Relaxed structures: Mo2C

In Mo2C, one Mo atom in 18 was replaced by Fe, Re or Pb. All runs used one cell of 27 atoms, in which the atoms and the lattice relaxed.

Mo2C (P-31m), relaxed in r2SCAN+rVV10:
{"group": "P-31m", "cell": {"a": 5.205, "c": 4.745}, "sites": [["C", "1a", 0, 0, 0], ["C", "2d", "1/3", "2/3", 0.5], ["Mo", "6k", 0, 0.3335, 0.2481]]}

Fe substituting for Mo in Mo2C (P-31m), 1 in 18, spin-polarized, relaxed in r2SCAN:
27
Lattice="-2.603 -4.5053 4.7461 5.1936 0 4.7393 -2.603 4.5053 4.7461" pbc="T T T"
C 0.027 0 0.066
Mo 3.472 0 3.525
Mo -1.742 -3.018 3.597
Mo 0.892 -1.539 3.584
Mo -1.729 0 3.564
Mo 0.892 1.539 3.584
Mo -1.742 3.018 3.597
C 0.02 0 4.708
Mo -0.858 -1.488 5.936
Mo 1.72 0 5.942
Mo -0.858 1.488 5.936
C -0.047 -3.04 7.065
C -2.619 -1.513 7.113
C 2.589 -1.513 7.143
C -2.619 1.513 7.113
C 2.589 1.513 7.143
C -0.047 3.04 7.065
Mo 0.856 -1.531 8.325
Mo -1.714 0 8.267
Mo 0.856 1.531 8.325
C -0.017 0 9.491
Mo 1.692 -2.992 10.647
Fe -3.417 0 10.621
Mo 1.692 2.992 10.647
Mo -0.881 -1.52 10.672
Mo 1.716 0 10.66
Mo -0.881 1.52 10.672

Fe substituting for Mo in Mo2C (P-31m), 1 in 18, spin-polarized, relaxed in PBEsol:
27
Lattice="-2.5898 -4.4749 4.7264 5.1373 0 4.7031 -2.5898 4.4749 4.7264" pbc="T T T"
C 0.086 0 0.09
Mo -1.72 0 3.538
Mo 3.439 0 3.512
Mo -1.729 -3.001 3.575
Mo 0.866 -1.512 3.555
Mo 0.866 1.512 3.555
Mo -1.729 3.001 3.575
C -0.004 0 4.7
Mo -0.864 -1.49 5.901
Mo 1.69 0 5.907
Mo -0.864 1.49 5.901
C -0.065 -3.04 7.017
C -0.065 3.04 7.017
C -2.607 -1.501 7.078
C 2.553 -1.511 7.088
C -2.607 1.501 7.078
C 2.553 1.511 7.088
Mo -1.723 0 8.221
Mo 0.829 -1.515 8.266
Mo 0.829 1.515 8.266
C -0.034 0 9.43
Mo 1.671 -2.986 10.593
Mo -0.901 -1.493 10.615
Mo 1.685 0 10.586
Mo -0.901 1.493 10.615
Mo 1.671 2.986 10.593
Fe -3.471 0 10.663

Fe substituting for Mo in Mo2C (P-31m), 1 in 18, spin-polarized, relaxed in r2SCAN+rVV10:
27
Lattice="-2.5985 -4.4963 4.7385 5.1826 0 4.7305 -2.5985 4.4963 4.7385" pbc="T T T"
C 0.031 0 0.068
Mo 3.465 0 3.521
Mo -1.738 -3.012 3.592
Mo 0.889 -1.534 3.578
Mo -1.727 0 3.559
Mo 0.889 1.534 3.578
Mo -1.738 3.012 3.592
C 0.018 0 4.702
Mo -0.858 -1.486 5.924
Mo 1.716 0 5.931
Mo -0.858 1.486 5.924
C -0.048 -3.036 7.053
C -2.615 -1.51 7.102
C 2.583 -1.511 7.13
C -2.615 1.51 7.102
C 2.583 1.511 7.13
C -0.048 3.036 7.053
Mo 0.852 -1.527 8.31
Mo -1.713 0 8.255
Mo 0.852 1.527 8.31
C -0.017 0 9.473
Mo 1.688 -2.987 10.628
Fe -3.412 0 10.605
Mo 1.712 0 10.64
Mo 1.688 2.987 10.628
Mo -0.882 -1.515 10.653
Mo -0.882 1.515 10.653

Fe substituting for Mo in Mo2C (P-31m), 1 in 18, spin-polarized, relaxed in HSE06:
27
Lattice="-2.5787 -4.4776 4.7189 5.1724 0 4.727 -2.5787 4.4776 4.7189" pbc="T T T"
Mo -1.705 0 3.538
Mo 3.46 0 3.504
Mo -1.73 -2.997 3.573
Mo 0.893 -1.538 3.571
Mo 0.893 1.538 3.571
Mo -1.73 2.997 3.573
C 0.038 0 4.681
C 5.148 0 4.756
Mo -0.84 -1.465 5.912
Mo 1.73 0 5.915
Mo -0.84 1.465 5.912
C -0.024 -2.998 7.046
C -0.024 2.998 7.046
C -2.592 -1.5 7.078
C 2.588 -1.5 7.119
C -2.592 1.5 7.078
C 2.588 1.5 7.119
Mo -1.679 0 8.22
Mo 0.868 -1.521 8.291
Mo 0.868 1.521 8.291
C -0.001 0 9.452
Fe -3.37 0 10.546
Mo 1.703 -2.968 10.602
Mo -0.851 -1.522 10.624
Mo 1.716 0 10.624
Mo -0.851 1.522 10.624
Mo 1.703 2.968 10.602

Re substituting for Mo in Mo2C (P-31m), 1 in 18, relaxed in r2SCAN:
27
Lattice="-2.6098 -4.5119 4.7552 5.2008 0 4.7449 -2.6098 4.5119 4.7552" pbc="T T T"
Mo -1.733 -3.012 3.574
Mo 0.856 -1.493 3.566
Mo -1.742 0 3.571
Mo 3.472 0 3.572
Mo 0.856 1.493 3.566
Mo -1.733 3.012 3.574
C -0.015 0 4.765
Mo -0.873 -1.521 5.924
Mo 1.723 0 5.934
Mo -0.873 1.521 5.924
C -0.016 -3.025 7.12
C -2.608 -1.502 7.129
C 2.594 -1.509 7.121
C -2.608 1.502 7.129
C 2.594 1.509 7.121
C -0.016 3.025 7.12
Mo 0.855 -1.503 8.32
Mo -1.752 0 8.324
Mo 0.855 1.503 8.32
C -5.198 0 9.519
C -0.009 0 9.5
Mo 1.729 -3.016 10.688
Mo -0.883 -1.491 10.69
Re -3.516 0 10.71
Mo 1.727 0 10.672
Mo -0.883 1.491 10.69
Mo 1.729 3.016 10.688

Re substituting for Mo in Mo2C (P-31m), 1 in 18, relaxed in PBEsol:
27
Lattice="-2.5922 -4.4824 4.7353 5.168 0 4.7262 -2.5922 4.4824 4.7353" pbc="T T T"
Mo 0.852 -1.482 3.55
Mo 0.852 1.482 3.55
Mo -1.723 -2.993 3.558
Mo -1.729 0 3.555
Mo 3.454 0 3.556
Mo -1.723 2.993 3.558
C -0.013 0 4.743
Mo -0.866 -1.505 5.904
Mo 1.712 0 5.912
Mo -0.866 1.505 5.904
C -0.014 -3.004 7.091
C -2.591 -1.493 7.1
C 2.579 -1.499 7.093
C -2.591 1.493 7.1
C 2.579 1.499 7.093
C -0.014 3.004 7.091
Mo 0.85 -1.492 8.283
Mo -1.738 0 8.289
Mo 0.85 1.492 8.283
C -5.166 0 9.479
C -0.008 0 9.46
Mo 1.719 -2.996 10.646
Mo -0.874 -1.482 10.646
Mo 1.714 0 10.632
Mo -0.874 1.482 10.646
Mo 1.719 2.996 10.646
Re -3.488 0 10.662

Re substituting for Mo in Mo2C (P-31m), 1 in 18, relaxed in r2SCAN+rVV10:
27
Lattice="-2.6051 -4.5038 4.7456 5.1915 0 4.7354 -2.6051 4.5038 4.7456" pbc="T T T"
Mo -1.73 -3.007 3.567
Mo 0.856 -1.491 3.559
Mo -1.739 0 3.565
Mo 3.466 0 3.565
Mo 0.856 1.491 3.559
Mo -1.73 3.007 3.567
C -0.015 0 4.755
Mo -0.872 -1.519 5.911
Mo 1.72 0 5.921
Mo -0.872 1.519 5.911
C -0.016 -3.019 7.105
C -2.603 -1.5 7.115
C 2.59 -1.506 7.107
C -2.603 1.5 7.115
C 2.59 1.506 7.107
C -0.016 3.019 7.105
Mo 0.854 -1.5 8.304
Mo -1.749 0 8.309
Mo 0.854 1.5 8.304
C -5.189 0 9.499
C -0.009 0 9.481
Mo 1.726 -3.01 10.666
Mo -0.881 -1.489 10.667
Re -3.509 0 10.688
Mo 1.725 0 10.65
Mo -0.881 1.489 10.667
Mo 1.726 3.01 10.666

Re substituting for Mo in Mo2C (P-31m), 1 in 18, relaxed in HSE06:
27
Lattice="-2.5918 -4.4827 4.721 5.1677 0 4.7123 -2.5918 4.4827 4.721" pbc="T T T"
Mo -1.723 -2.996 3.541
Mo 0.849 -1.486 3.54
Mo -1.725 0 3.542
Mo 3.448 0 3.542
Mo 0.849 1.486 3.54
Mo -1.723 2.996 3.541
C -0.015 0 4.732
Mo -0.863 -1.514 5.885
Mo 1.708 0 5.896
Mo -0.863 1.514 5.885
C -0.015 -3.002 7.073
C -2.588 -1.493 7.076
C 2.58 -1.497 7.071
C -2.588 1.493 7.076
C 2.58 1.497 7.071
C -0.015 3.002 7.073
Mo 0.851 -1.487 8.259
Mo -1.734 0 8.258
Mo 0.851 1.487 8.259
C -5.165 0 9.444
C -0.007 0 9.435
Mo 1.721 -3.001 10.614
Mo -0.872 -1.478 10.621
Re -3.499 0 10.64
Mo 1.717 0 10.6
Mo -0.872 1.478 10.621
Mo 1.721 3.001 10.614

Pb substituting for Mo in Mo2C (P-31m), 1 in 18, relaxed in r2SCAN:
27
Lattice="-2.5575 -4.5511 4.766 5.3291 0 4.8842 -2.5575 4.5511 4.766" pbc="T T T"
Mo -1.756 -3.017 3.54
Mo 3.508 0 3.531
Mo -1.756 3.017 3.54
Mo -1.698 0 3.623
Mo 0.971 -1.578 3.653
Mo 0.971 1.578 3.653
C 0.143 0 4.708
C 5.046 0 4.704
Mo 1.874 0 6.013
Mo -0.751 -1.384 6.062
Mo -0.751 1.384 6.062
C -2.539 -1.533 7.182
C -2.539 1.533 7.182
C 0.164 -2.845 7.291
C 2.772 -1.47 7.278
C 2.772 1.47 7.278
C 0.164 2.845 7.291
Mo -1.57 0 8.38
Mo 1.055 -1.462 8.485
Mo 1.055 1.462 8.485
C 0.125 0 9.688
Pb -3.378 0 10.609
Mo 1.871 -2.979 10.768
Mo -0.697 -1.593 10.814
Mo -0.697 1.593 10.814
Mo 1.871 2.979 10.768
Mo 1.879 0 10.89

Pb substituting for Mo in Mo2C (P-31m), 1 in 18, relaxed in PBEsol:
27
Lattice="-2.5436 -4.5138 4.7494 5.2898 0 4.8616 -2.5436 4.5138 4.7494" pbc="T T T"
Mo -1.746 -2.994 3.53
Mo 3.482 0 3.533
Mo -1.746 2.994 3.53
Mo 0.954 -1.56 3.63
Mo -1.681 0 3.607
Mo 0.954 1.56 3.63
C 0.133 0 4.707
C 5.029 0 4.697
Mo -0.752 -1.388 6.032
Mo 1.851 0 5.988
Mo -0.752 1.388 6.032
C -2.526 -1.514 7.154
C 2.742 -1.458 7.247
C -2.526 1.514 7.154
C 2.742 1.458 7.247
C 0.155 -2.838 7.258
C 0.155 2.838 7.258
Mo -1.569 0 8.342
Mo 1.037 -1.455 8.451
Mo 1.037 1.455 8.451
C 0.118 0 9.642
Pb -3.346 0 10.566
Mo 1.852 -2.963 10.736
Mo 1.852 2.963 10.736
Mo -0.695 -1.576 10.775
Mo 1.863 0 10.839
Mo -0.695 1.576 10.775

Pb substituting for Mo in Mo2C (P-31m), 1 in 18, relaxed in r2SCAN+rVV10:
27
Lattice="-2.5533 -4.5403 4.7586 5.3161 0 4.8743 -2.5533 4.5403 4.7586" pbc="T T T"
Mo -1.752 -3.011 3.537
Mo 3.499 0 3.527
Mo -1.752 3.011 3.537
Mo 0.967 -1.573 3.646
Mo -1.695 0 3.618
Mo 0.967 1.573 3.646
C 0.14 0 4.701
C 5.038 0 4.698
Mo -0.752 -1.383 6.05
Mo 1.868 0 6.001
Mo -0.752 1.383 6.05
C -2.535 -1.529 7.17
C -2.535 1.529 7.17
C 0.161 -2.841 7.276
C 2.764 -1.467 7.265
C 2.764 1.467 7.265
C 0.161 2.841 7.276
Mo -1.571 0 8.369
Mo 1.049 -1.459 8.469
Mo 1.049 1.459 8.469
C 0.122 0 9.671
Pb -3.372 0 10.593
Mo 1.866 -2.973 10.75
Mo 1.866 2.973 10.75
Mo -0.699 -1.589 10.794
Mo -0.699 1.589 10.794
Mo 1.873 0 10.869

Pb substituting for Mo in Mo2C (P-31m), 1 in 18, relaxed in HSE06:
27
Lattice="-2.5421 -4.5201 4.7352 5.2853 0 4.8464 -2.5421 4.5201 4.7352" pbc="T T T"
Mo -1.745 -3 3.52
Mo 3.49 0 3.506
Mo -1.745 3 3.52
Mo 0.961 -1.562 3.622
Mo -1.692 0 3.591
Mo 0.961 1.562 3.622
C 0.143 0 4.672
C 5.007 0 4.68
Mo -0.752 -1.366 6.022
Mo 1.857 0 5.973
Mo -0.752 1.366 6.022
C -2.528 -1.519 7.136
C -2.528 1.519 7.136
C 0.157 -2.826 7.232
C 2.744 -1.463 7.23
C 2.744 1.463 7.23
C 0.157 2.826 7.232
Mo -1.567 0 8.329
Mo 1.041 -1.46 8.419
Mo 1.041 1.46 8.419
C 0.123 0 9.613
Pb -3.358 0 10.544
Mo 1.85 -2.96 10.702
Mo -0.701 -1.583 10.736
Mo -0.701 1.583 10.736
Mo 1.85 2.96 10.702
Mo 1.846 0 10.819
